Relaxed structures: Ge7Si

One point defect at a time was put into Ge7Si: Ge vacancy (site 5 of 7); Ge vacancy (site 6 of 7); F interstitial. The perfect cell has 32 atoms. Its lattice was held, and the atoms relaxed.

A neutral Ge vacancy (site 5 of 7) in Ge7Si (P3m1), 32-atom cell, relaxed in PBE (GPAW):
{"group": "P3m1", "cell": {"a": 8.08, "c": 13.267}, "sites": [["Ge", "1b", "1/3", "2/3", 0.0975], ["Ge", "1b", "1/3", "2/3", 0.403], ["Ge", "1b", "1/3", "2/3", 0.5917], ["Ge", "1b", "1/3", "2/3", 0.9093], ["Ge", "1c", "2/3", "1/3", 0.6501], ["Ge", "1c", "2/3", "1/3", 0.8442], ["Ge", "3d", 0.1657, 0.3313, 0.6555], ["Ge", "3d", 0.1662, 0.3323, 0.8453], ["Ge", "3d", 0.2964, 0.1482, 0.3943], ["Ge", "3d", 0.3294, 0.1647, 0.5847], ["Ge", "3d", 0.3319, 0.166, 0.9118], ["Ge", "3d", 0.3325, 0.1662, 0.1027], ["Ge", "3d", 0.5024, 0.0048, 0.345], ["Si", "1a", 0, 0, 0.1655], ["Si", "3d", 0.0023, 0.5012, 0.1599]]}

A neutral Ge vacancy (site 6 of 7) in Ge7Si (P3m1), 32-atom cell, relaxed in PBE (GPAW):
{"group": "P3m1", "cell": {"a": 8.08, "c": 13.267}, "sites": [["Ge", "1a", 0, 0, 0.8306], ["Ge", "1b", "1/3", "2/3", 0.345], ["Ge", "1c", "2/3", "1/3", 0.0971], ["Ge", "1c", "2/3", "1/3", 0.4052], ["Ge", "1c", "2/3", "1/3", 0.594], ["Ge", "1c", "2/3", "1/3", 0.9089], ["Ge", "3d", 0.0038, 0.5019, 0.6526], ["Ge", "3d", 0.1507, 0.3014, 0.6018], ["Ge", "3d", 0.165, 0.3301, 0.4115], ["Ge", "3d", 0.1656, 0.3311, 0.9033], ["Ge", "3d", 0.1657, 0.3313, 0.0945], ["Ge", "3d", 0.3316, 0.1658, 0.3413], ["Ge", "3d", 0.5009, 0.0019, 0.8421], ["Si", "1b", "1/3", "2/3", 0.1554], ["Si", "3d", 0.3324, 0.1662, 0.1556]]}

A neutral F interstitial in Ge7Si (P3m1), 32-atom cell, relaxed in PBE (GPAW):
{"group": "P3m1", "cell": {"a": 8.08, "c": 13.267}, "sites": [["F", "1a", 0, 0, 0.7494], ["Ge", "1a", 0, 0, 0.3405], ["Ge", "1b", "1/3", "2/3", 0.0965], ["Ge", "1b", "1/3", "2/3", 0.4056], ["Ge", "1b", "1/3", "2/3", 0.5916], ["Ge", "1b", "1/3", "2/3", 0.9099], ["Ge", "1c", "2/3", "1/3", 0.6558], ["Ge", "1c", "2/3", "1/3", 0.8454], ["Ge", "3d", 0.0002, 0.5001, 0.3398], ["Ge", "3d", 0.1663, 0.3327, 0.6569], ["Ge", "3d", 0.1665, 0.333, 0.8443], ["Ge", "3d", 0.3326, 0.1663, 0.9085], ["Ge", "3d", 0.3327, 0.1664, 0.5926], ["Ge", "3d", 0.3341, 0.167, 0.096], ["Ge", "3d", 0.3343, 0.1672, 0.4058], ["Si", "1a", 0, 0, 0.1557], ["Si", "3d", 0.0001, 0.5001, 0.156]]}
